Crystal record: Mo2As3P (P1)

Mo2As3P was modelled from MoP2 (Cmc21) by replacing 75% of the P by As in an ordered pattern.

Structure relaxed by r2SCAN in the program VASP. Also run on that structure: the hybrid HSE06 (VASP). Relaxed separately: PBEsol (GPAW) and the machine-learned potential PET-OMat-S.

Computing times, on virtual CPUs of a shared Intel Xeon server
Method | k-points | One run
r2SCAN (VASP) | 6×6×6 | not given
r2SCAN (GPAW) | 6×6×6 | 8.3 min on 8 CPUs
PBEsol (GPAW) | 6×6×6 | 3.8 min on 8 CPUs
TASK (VASP) | 6×6×6 | not given
HSE06 (VASP) | 6×6×6 | not given
PET-OMat-S | n/a | under 1 s on 1 CPU
One run is the wall time to compute the 12-atom cell from scratch, at fixed geometry with those k-points, plus any analysis of its bands, orbitals and charges, which differs between methods. HSE06 (VASP) takes its exact exchange from every second k-point along each axis.

The formation energy's elemental references include orthorhombic P. HSE06 tends to make a metal's bands too wide and its moments too large, so a GGA is often nearer to measurement. The density of states is a broadened average over interpolated bands, and can be 20% or more from the value at the Fermi level itself.

Triclinic, P1 (No. 1), with a = 6.037 Å, b = 6.168 Å, c = 6.168 Å, α = 116.4°, β = 97.7°, γ = 98.6°
As (0.602, 0.497, 0.806), (0.411, 0.456, 0.249), (0.409, 0.957, 0.748), (0.857, 0.904, 0.522), (0.130, 0.719, 0.844), (0.135, 0.220, 0.349)
P (0.596, 0.002, 0.293), (0.874, 0.404, 0.035)
Mo (0.182, 0.296, 0.801), (0.188, 0.794, 0.294), (0.809, 0.447, 0.446), (0.809, 0.958, 0.957)

Property | r2SCAN | HSE06 | PBEsol | PET-OMat-S
Formation energy (eV/atom) | −0.305 | n/a | −0.343 | −0.253
Volume per atom (Å³) | 16.51 | n/a | 16.11 | 16.61
Bulk modulus (GPa) | n/a | n/a | n/a | 142
Density of states within 0.4 eV of E_F (states/eV per atom) | 0.21 | 0.14 | 0.24 | n/a

It has no band gap in r2SCAN, and the states at the Fermi level are mainly Mo d. It has none in HSE06 either.

At 0 K, PET-OMat-S finds no imaginary vibration at the zone centre. Its r2SCAN energy of mixing from MoP2 and MoAs2 in the Cmc21 structure is +20 meV/atom.